Relaxed structures: LiAg

Films of LiAg with (110) faces were cut to different thicknesses. Each has the bulk's composition, and bare surfaces. The in-plane lattice was held at the bulk's, and all atoms relaxed.

LiAg (Pm-3m), relaxed in revPBE (SIESTA):
{"group": "Pm-3m", "cell": {"a": 3.222}, "sites": [["Ag", "1b", 0.5, 0.5, 0.5], ["Li", "1a", 0, 0, 0]]}

The (110) surface of LiAg (Pm-3m), 6.7 Å film, relaxed in revPBE (SIESTA):
6
Lattice="3.2218 0 0 0 4.5563 0 0 0 17.4811" pbc="T T F"
Li 0 2.278 6.385
Ag 1.611 0 6.568
Li 0 0 8.741
Ag 1.611 2.278 8.741
Ag 1.611 0 10.913
Li 0 2.278 11.096

The (110) surface of LiAg (Pm-3m), 9.0 Å film, relaxed in revPBE (SIESTA):
8
Lattice="3.2218 0 0 0 4.5563 0 0 0 19.7216" pbc="T T F"
Li 0 2.278 6.318
Ag 1.611 0 6.582
Ag 1.611 2.278 8.669
Li 0 0 8.768
Li 0 2.278 10.953
Ag 1.611 0 11.052
Ag 1.611 2.278 13.14
Li 0 0 13.404

The (110) surface of LiAg (Pm-3m), 11.2 Å film, relaxed in revPBE (SIESTA):
10
Lattice="3.2218 0 0 0 4.5563 0 0 0 21.9621" pbc="T T F"
Li 0 2.278 6.324
Ag 1.611 0 6.563
Li 0 0 8.727
Ag 1.611 2.278 8.67
Ag 1.611 0 10.981
Li 0 2.278 10.981
Li 0 0 13.235
Ag 1.611 2.278 13.293
Ag 1.611 0 15.399
Li 0 2.278 15.638

The (110) surface of LiAg (Pm-3m), 13.4 Å film, relaxed in PBE (VASP):
12
Lattice="3.1764 0 0 0 4.4921 0 0 0 24.2026" pbc="T T F"
Li 0 2.246 6.322
Ag 1.588 0 6.662
Ag 1.588 2.246 8.651
Li 0 0 8.799
Li 0 2.246 10.92
Ag 1.588 0 11.035
Ag 1.588 2.246 13.167
Li 0 0 13.283
Li 0 2.246 15.404
Ag 1.588 0 15.551
Ag 1.588 2.246 17.541
Li 0 0 17.88

The (110) surface of LiAg (Pm-3m), 13.4 Å film, relaxed in revPBE (SIESTA):
12
Lattice="3.2218 0 0 0 4.5563 0 0 0 24.2026" pbc="T T F"
Li 0 2.278 6.305
Ag 1.611 0 6.541
Li 0 0 8.715
Ag 1.611 2.278 8.655
Li 0 2.278 10.941
Ag 1.611 0 10.983
Ag 1.611 2.278 13.219
Li 0 0 13.261
Ag 1.611 0 15.548
Li 0 2.278 15.488
Ag 1.611 2.278 17.662
Li 0 0 17.897
